Crystal record: SrLaAg2As2 (P-3m1)

This crystal was modelled from SrLaPt2As2 (P-3m1) by replacing Pt by Ag.

Method
Our DFT code relaxed the cell in r2SCAN, with our DFT code's soft PAW datasets, plane waves to 500 eV, Gaussian smearing of 0.1 eV. A copy was also relaxed with PBEsol (our DFT code).

Computing times, on virtual CPUs of a shared AMD EPYC server
Method | k-points | One run
r2SCAN (our DFT code) | 9×9×4 | 38 s on 1 CPU
PBEsol (our DFT code) | 9×9×4 | 18 s on 1 CPU
SCAN (GPAW) | 9×9×4 | not given
HSE06 (our DFT code) | 7×7×3 | 66 s on 2 CPUs
One run is the wall time to compute the 6-atom cell from scratch, at fixed geometry with those k-points, plus any analysis of its bands, orbitals and charges, which differs between methods.

The plasma energy is the unscreened one, from the bands' slopes on the Fermi surface, which was sampled on a fine grid of its own, and not on the k-mesh. It is not the plasmon's energy, which is shifted by transitions between bands. Among metals that have been measured, Drude fits to optical data mostly come within 10% of such values for simple and noble metals. They are up to about 40% lower for transition metals and their compounds, and lower still for strongly correlated ones. The mean over directions is a root mean square, and can be far from the value in any one direction: here the values in the basal plane and along c differ by a factor of up to 2.3. The resistivity is only the part that phonons cause in a perfect, ordered crystal, by the Boltzmann equation with harmonic phonons and no thermal expansion. In tests, half of 74 compounds measured 1.1 to 2 times r2SCAN's value, or 1.2 to 2.1 times PBEsol's, in part from their defects. A quarter measured more, carbides often several times as much, and a few about a third less than was computed. The mean over directions is the inverse of the mean conductivity, and is near a polycrystal's value.

Structure
The crystal is trigonal (P-3m1). Its primitive cell in POSCAR format:
SrLaAg2As2
1.0
4.4879 0 0
-2.2439 3.8866 0
0 0 8.429
As Sr La Ag
2 1 1 2
Direct
0.3333 0.6667 0.7489
0.6667 0.3333 0.2511
0 0 0
0 0 0.5
0.3333 0.6667 0.2675
0.6667 0.3333 0.7325

Properties
Property | Method and value
Formation energy (eV/atom) | r2SCAN gives −0.924, PBEsol gives −0.814
Volume per atom (Å³) | r2SCAN gives 24.50, PBEsol gives 23.61
Resistivity from phonons at 300 K (mean over directions), in μΩ cm | r2SCAN gives 90.4, PBEsol gives 61.2
Drude plasma energy (mean over directions), in eV | r2SCAN gives 2.57, PBEsol gives 2.64

It has no band gap in r2SCAN. It has none in HSE06 either.

Stability
At 0 K, r2SCAN finds no imaginary vibration in a supercell of 192 atoms.